Relaxed structures: SnSe

A uniaxial stress strained SnSe along [100]. Positive strain is tensile. The atoms and the rest of the lattice relaxed, so that the only stress is the imposed one.

SnSe (Pnma), -1.6% uniaxial strain along [100], relaxed in r2SCAN+rVV10 (our DFT code):
{"group": "Pnma", "cell": {"a": 11.392, "b": 4.122, "c": 4.615}, "sites": [["Se", "4c", 0.1459, 0.75, 0.5108], ["Sn", "4c", 0.1164, 0.25, 0.118]]}

SnSe (Pnma), -1.6% uniaxial strain along [100], relaxed in rVV10 (our DFT code):
{"group": "Pnma", "cell": {"a": 11.726, "b": 4.253, "c": 4.592}, "sites": [["Se", "4c", 0.1433, 0.75, 0.5238], ["Sn", "4c", 0.1201, 0.25, 0.1169]]}

SnSe (Pnma), -1.6% uniaxial strain along [100], relaxed in LDA (CP2K):
{"group": "Pnma", "cell": {"a": 11.204, "b": 4.104, "c": 4.428}, "sites": [["Se", "4c", 0.1426, 0.75, 0.5197], ["Sn", "4c", 0.1164, 0.25, 0.1089]]}

SnSe (Pnma), -0.8% uniaxial strain along [100], relaxed in r2SCAN+rVV10 (our DFT code):
{"group": "Pnma", "cell": {"a": 11.484, "b": 4.124, "c": 4.592}, "sites": [["Se", "4c", 0.1464, 0.75, 0.5113], ["Sn", "4c", 0.1176, 0.25, 0.1156]]}

SnSe (Pnma), -0.8% uniaxial strain along [100], relaxed in rVV10 (our DFT code):
{"group": "Pnma", "cell": {"a": 11.821, "b": 4.254, "c": 4.572}, "sites": [["Se", "4c", 0.1437, 0.75, 0.5264], ["Sn", "4c", 0.1212, 0.25, 0.1165]]}

SnSe (Pnma), -0.8% uniaxial strain along [100], relaxed in LDA (CP2K):
{"group": "Pnma", "cell": {"a": 11.295, "b": 4.105, "c": 4.407}, "sites": [["Se", "4c", 0.1429, 0.75, 0.5214], ["Sn", "4c", 0.1176, 0.25, 0.1071]]}

SnSe (Pnma), +0.8% uniaxial strain along [100], relaxed in r2SCAN+rVV10 (our DFT code):
{"group": "Pnma", "cell": {"a": 11.669, "b": 4.129, "c": 4.552}, "sites": [["Se", "4c", 0.1474, 0.75, 0.5123], ["Sn", "4c", 0.1199, 0.25, 0.1111]]}

SnSe (Pnma), +0.8% uniaxial strain along [100], relaxed in rVV10 (our DFT code):
{"group": "Pnma", "cell": {"a": 12.012, "b": 4.258, "c": 4.536}, "sites": [["Se", "4c", 0.1444, 0.75, 0.5318], ["Sn", "4c", 0.1233, 0.25, 0.1164]]}

SnSe (Pnma), +0.8% uniaxial strain along [100], relaxed in LDA (CP2K):
{"group": "Pnma", "cell": {"a": 11.477, "b": 4.108, "c": 4.373}, "sites": [["Se", "4c", 0.1437, 0.75, 0.5246], ["Sn", "4c", 0.1198, 0.25, 0.1044]]}

SnSe (Pnma), +1.6% uniaxial strain along [100], relaxed in r2SCAN+rVV10 (our DFT code):
{"group": "Pnma", "cell": {"a": 11.762, "b": 4.131, "c": 4.535}, "sites": [["Se", "4c", 0.148, 0.75, 0.5127], ["Sn", "4c", 0.1209, 0.25, 0.1093]]}

SnSe (Pnma), +1.6% uniaxial strain along [100], relaxed in rVV10 (our DFT code):
{"group": "Pnma", "cell": {"a": 12.107, "b": 4.259, "c": 4.523}, "sites": [["Se", "4c", 0.1447, 0.75, 0.5347], ["Sn", "4c", 0.1244, 0.25, 0.1171]]}

SnSe (Pnma), +1.6% uniaxial strain along [100], relaxed in LDA (CP2K):
{"group": "Pnma", "cell": {"a": 11.568, "b": 4.11, "c": 4.358}, "sites": [["Se", "4c", 0.1441, 0.75, 0.5262], ["Sn", "4c", 0.1209, 0.25, 0.1033]]}

SnSe (Pnma), +1.6% uniaxial strain along [100], other dimensions held, relaxed in r2SCAN+rVV10 (our DFT code):
{"group": "Pnma", "cell": {"a": 11.762, "b": 4.126, "c": 4.57}, "sites": [["Se", "4c", 0.1479, 0.75, 0.5127], ["Sn", "4c", 0.121, 0.25, 0.1123]]}

SnSe (Pnma), +1.6% uniaxial strain along [100], other dimensions held, relaxed in rVV10 (our DFT code):
{"group": "Pnma", "cell": {"a": 12.107, "b": 4.256, "c": 4.553}, "sites": [["Se", "4c", 0.1449, 0.75, 0.5333], ["Sn", "4c", 0.1243, 0.25, 0.1188]]}

SnSe (Pnma), +1.6% uniaxial strain along [100], other dimensions held, relaxed in LDA (CP2K):
{"group": "Pnma", "cell": {"a": 11.568, "b": 4.107, "c": 4.389}, "sites": [["Se", "4c", 0.1442, 0.75, 0.5262], ["Sn", "4c", 0.1208, 0.25, 0.107]]}
